Relaxed structures: Co4Ga3Sn

One point defect at a time was put into Co4Ga3Sn: Co vacancy (next to 6 Co, 7 Ga and 1 Sn); Co-on-Ga antisite (8-fold site). The perfect cell has 32 atoms. Its lattice was held, and the atoms relaxed.

A neutral Co vacancy (next to 6 Co, 7 Ga and 1 Sn) in Co4Ga3Sn (R-3m), 32-atom cell, spin-polarized, relaxed in r2SCAN (doubtful):
{"group": "R3m", "cell": {"a": 8.239, "c": 20.459}, "sites": [["Co", "3a", 0, 0, 0.382], ["Co", "3a", 0, 0, 0.6227], ["Co", "3a", 0, 0, 0.8744], ["Co", "9b", 0.001, 0.5005, 0.1272], ["Co", "9b", 0.0055, 0.5028, 0.3774], ["Co", "9b", 0.1671, 0.3343, 0.9523], ["Co", "9b", 0.1695, 0.3389, 0.2079], ["Ga", "3a", 0, 0, 0.2369], ["Ga", "3a", 0, 0, 0.5006], ["Ga", "3a", 0, 0, 0.7554], ["Ga", "9b", 0.0064, 0.5032, 0.7555], ["Ga", "9b", 0.1683, 0.3366, 0.8318], ["Ga", "9b", 0.1683, 0.3367, 0.5797], ["Sn", "3a", 0, 0, 0.0045], ["Sn", "9b", 0.0068, 0.5034, 0.0004]]}

A neutral Co vacancy (next to 6 Co, 7 Ga and 1 Sn) in Co4Ga3Sn (R-3m), 32-atom cell, spin-polarized, relaxed in PBEsol:
{"group": "R3m", "cell": {"a": 8.187, "c": 20.439}, "sites": [["Co", "3a", 0, 0, 0.1248], ["Co", "3a", 0, 0, 0.3732], ["Co", "3a", 0, 0, 0.8874], ["Co", "9b", 0.0009, 0.5005, 0.6276], ["Co", "9b", 0.0011, 0.5005, 0.1165], ["Co", "9b", 0.007, 0.5035, 0.8772], ["Co", "9b", 0.1695, 0.339, 0.7081], ["Ga", "3a", 0, 0, 0.0036], ["Ga", "3a", 0, 0, 0.254], ["Ga", "3a", 0, 0, 0.735], ["Ga", "9b", 0.0098, 0.5049, 0.2559], ["Ga", "9b", 0.167, 0.334, 0.0804], ["Ga", "9b", 0.1686, 0.3372, 0.3308], ["Sn", "3a", 0, 0, 0.5043], ["Sn", "9b", 0.0111, 0.5056, 0.5003]]}

A neutral Co-on-Ga antisite (8-fold site) in Co4Ga3Sn (R-3m), 32-atom cell, spin-polarized, relaxed in r2SCAN:
{"group": "R-3m", "cell": {"a": 8.239, "c": 20.459}, "sites": [["Co", "3a", 0, 0, 0], ["Co", "6c", 0, 0, 0.1194], ["Co", "6c", 0, 0, 0.3733], ["Co", "18h", 0.001, 0.5005, 0.8792], ["Co", "18h", 0.0039, 0.5019, 0.6269], ["Ga", "6c", 0, 0, 0.2545], ["Ga", "9e", 0, 0.5, 0], ["Ga", "18h", 0.0007, 0.5004, 0.7456], ["Sn", "3b", 0, 0, 0.5], ["Sn", "9d", 0, 0.5, 0.5]]}

A neutral Co-on-Ga antisite (8-fold site) in Co4Ga3Sn (R-3m), 32-atom cell, spin-polarized, relaxed in PBEsol:
{"group": "R-3m", "cell": {"a": 8.187, "c": 20.439}, "sites": [["Co", "3a", 0, 0, 0], ["Co", "6c", 0, 0, 0.119], ["Co", "6c", 0, 0, 0.3732], ["Co", "18h", 0.0001, 0.5001, 0.3733], ["Co", "18h", 0.0004, 0.5002, 0.1193], ["Ga", "6c", 0, 0, 0.2539], ["Ga", "9e", 0, 0.5, 0], ["Ga", "18h", 0.0052, 0.5026, 0.7444], ["Sn", "3b", 0, 0, 0.5], ["Sn", "9d", 0, 0.5, 0.5]]}
